Orthorhombic Pb2InNbO6 from first principles

The starting structure is that of PbZrO3 (Amm2), with Zr replaced by equal parts of In and Nb in one ordered arrangement.

The geometry is from PBE (VASP, 520 eV cutoff) under symmetry constraints. Single-point runs followed with the hybrid HSE06 (VASP). Values from the machine-learned potential SevenNet-0 follow a separate relaxation.

Computing times, on virtual CPUs of a shared server
Method | k-points | One run
PBE (VASP) | 3×6×6 | 2.3 min on 1 CPU
HSE06 (VASP) | 2×4×4 | 9.3 min on 8 CPUs
SevenNet-0 | n/a | under 1 s on 1 CPU
One run is the wall time to compute the 10-atom cell from scratch, at fixed geometry with those k-points, plus any analysis of its bands, orbitals and charges, which differs between methods.

Spin-orbit coupling is left out of the properties listed below, though the crystal holds Pb.

The crystal is orthorhombic (Amm2). Its primitive cell in extended XYZ format, in Å:
10
Lattice="0 0 8.1513 0.103 -4.3068 0 4.308 0.0001 0" pbc="T T T"
O 2.318 -0.234 0
O 0.289 -2.312 0
O 2.505 -2.446 6.267
O 2.498 -0.104 4.076
O 0.164 -2.495 4.076
O 2.505 -2.446 1.885
Nb 2.122 -2.072 0
In 2.246 -2.193 4.076
Pb 4.176 -4.077 5.928
Pb 4.176 -4.077 2.223

Band gap (eV): PBE gives 2.68, HSE06 gives 3.95
Formation energy (eV/atom): PBE gives −1.805, SevenNet-0 gives −1.779
Volume per atom (Å³): PBE gives 15.12, SevenNet-0 gives 15.28
Mean static permittivity: PBE gives 30.8
Bulk modulus (GPa): PBE gives 75
Harmonic-mean electron mass (m_e): PBE gives 0.800

In PBE the gap is indirect; the valence edge is mainly O p and Pb s; the conduction edge is mainly In s and Nb d. mBJ in the program VASP has no result, as it failed a test of convergence.

At 0 K, PBE finds no imaginary vibration at the zone centre, though SevenNet-0 finds almost no stiffness against one strain.